Computed properties of TiZn6 (R-3m)

The starting structure is a calculated one from the Alexandria database (agm005547690).

r2SCAN: meta-GGA DFT (our DFT code), gave the structure
HSE06: hybrid DFT (our DFT code), at the r2SCAN geometry
PBEsol: plane-wave DFT (our DFT code), relaxed for itself
SevenNet-0: machine-learned potential, relaxed for itself

Computing times, on virtual CPUs of a shared AMD EPYC server
Method | k-points | One run
r2SCAN (our DFT code) | 11×11×11 | 72 s on 1 CPU
r2SCAN (VASP) | 11×11×11 | not given
PBEsol (our DFT code) | 11×11×11 | 51 s on 1 CPU
r2SCAN+rVV10 (our DFT code) | 11×11×11 | 58 s on 1 CPU
HSE06 (our DFT code) | 10×10×10 | 58 s on 12 CPUs
SevenNet-0 | n/a | under 1 s on 1 CPU
PBEsol+DMFT (w2dynamics) | 10×10×10 | not given
One run is the wall time to compute the 7-atom cell from scratch, at fixed geometry with those k-points, plus any analysis of its bands, orbitals and charges, which differs between methods. DMFT's k-points and times are for primitive cells, which can have fewer atoms, and one run covers its bands and all the iterations of its loop.

HSE06 tends to make a metal's bands too wide and its moments too large, so a GGA is often nearer to measurement. The density of states is a broadened average over interpolated bands, and can be 20% or more from the value at the Fermi level itself.

The crystal is trigonal (R-3m). Its primitive cell in extended XYZ format, in Å:
7
Lattice="2.0987 -3.635 0 -2.0987 -3.635 0 0 2.4233 -6.9431" pbc="T T T"
Ti 0 0 0
Zn 0 -4.847 -4.214
Zn 0 0 -2.729
Zn 0 -4.847 -1.615
Zn 0 0 -5.328
Zn 0 -2.423 -5.712
Zn 0 -2.423 -1.231

Formation energy (eV/atom): r2SCAN gives −0.112, PBEsol gives −0.094, SevenNet-0 gives −0.141
Volume per atom (Å³): r2SCAN gives 15.13, PBEsol gives 14.87, SevenNet-0 gives 15.57
Bulk modulus (GPa): PBEsol gives 96, SevenNet-0 gives 67
Density of states at E_F (states/eV per atom): r2SCAN gives 0.44, HSE06 gives 0.37, PBEsol gives 0.46
Shear modulus (GPa): PBEsol gives 42, SevenNet-0 gives 15
Debye temperature from elasticity (K): PBEsol gives 333, SevenNet-0 gives 202
Highest phonon at Γ (cm⁻¹): PBEsol gives 262, SevenNet-0 gives 220

It has no band gap in r2SCAN, and the states at the Fermi level are mainly Ti d and Zn p. It has none in HSE06 either. Dynamical mean-field theory (PBEsol+DMFT in w2dynamics; U = 3.7 eV and J = 0.57 eV on Ti d) describes the paramagnet at 600 K. Such results depend on U and J. The paramagnet is a Fermi liquid. It has a mass enhancement of 1.2 and no large unscreened d moment.

At 0 K, PBEsol finds no imaginary vibration at the zone centre.